Relaxed structures: In2CrO6

In In2CrO6, a fraction x of the In atoms was replaced by As. Every composition used one cell of 9 atoms with 2 of these sites, and the atoms and the lattice relaxed.

As2CrO6 (P-31m), spin-polarized, unstable to distortion according to a learned potential, relaxed in PBEsol (VASP) (doubtful):
{"group": "P-31m", "cell": {"a": 4.858, "c": 4.47}, "sites": [["As", "2d", "1/3", "2/3", 0.5], ["Cr", "1a", 0, 0, 0], ["O", "6k", 0, 0.3563, 0.2703]]}
